Tetragonal Ta3Cd2 from first principles

Ta3Cd2 was derived from Ta3Au2 (I4/mmm) by replacing Au by Cd.

How was it computed?
Structure relaxed by r2SCAN in the program VASP. Relaxed separately: PBEsol (VASP) and the machine-learned potential MACE-MPA-0.

Computing times, on virtual CPUs of a shared Intel Xeon server
Method | k-points | One run
r2SCAN (VASP) | 11×11×11 | 4.8 min on 1 CPU
PBEsol (VASP) | 11×11×11 | 1.7 min on 1 CPU
SCAN (VASP) | 11×11×11 | 6.8 min on 1 CPU
TM (VASP) | 11×11×11 | 4.3 min on 1 CPU
MACE-MPA-0 | n/a | under 1 s on 1 CPU
One run is the wall time to compute the 5-atom cell from scratch, at fixed geometry with those k-points, plus any analysis of its bands, orbitals and charges, which differs between methods.

The density of states is a broadened average over interpolated bands, and can be 20% or more from the value at the Fermi level itself.

What does the calculation predict?
Property | r2SCAN | PBEsol | MACE-MPA-0
Formation energy (eV/atom) | 0.176 | 0.166 | 0.176
Volume per atom (Å³) | 19.19 | 18.73 | 19.33
Bulk modulus (GPa) | n/a | n/a | 97
Density of states at E_F (states/eV per atom) | 0.46 | 0.48 | n/a

It has no band gap in r2SCAN, and the states at the Fermi level are mainly Ta d.

What is known of its stability?
At 0 K, MACE-MPA-0 finds it unstable, with imaginary vibration in a supercell of 80 atoms (down to 29i cm⁻¹). In r2SCAN it is unstable against its elements.

Where are the atoms?
data_Ta3Cd2
_symmetry_space_group_name_H-M 'I4/mmm'
_symmetry_Int_Tables_number 139
_cell_length_a 3.391
_cell_length_b 3.391
_cell_length_c 16.687
_cell_angle_alpha 90
_cell_angle_beta 90
_cell_angle_gamma 90
loop_
_atom_site_label
_atom_site_fract_x
_atom_site_fract_y
_atom_site_fract_z
Ta1 0 0 0
Ta2 0 0 0.4147
Cd1 0 0 0.1985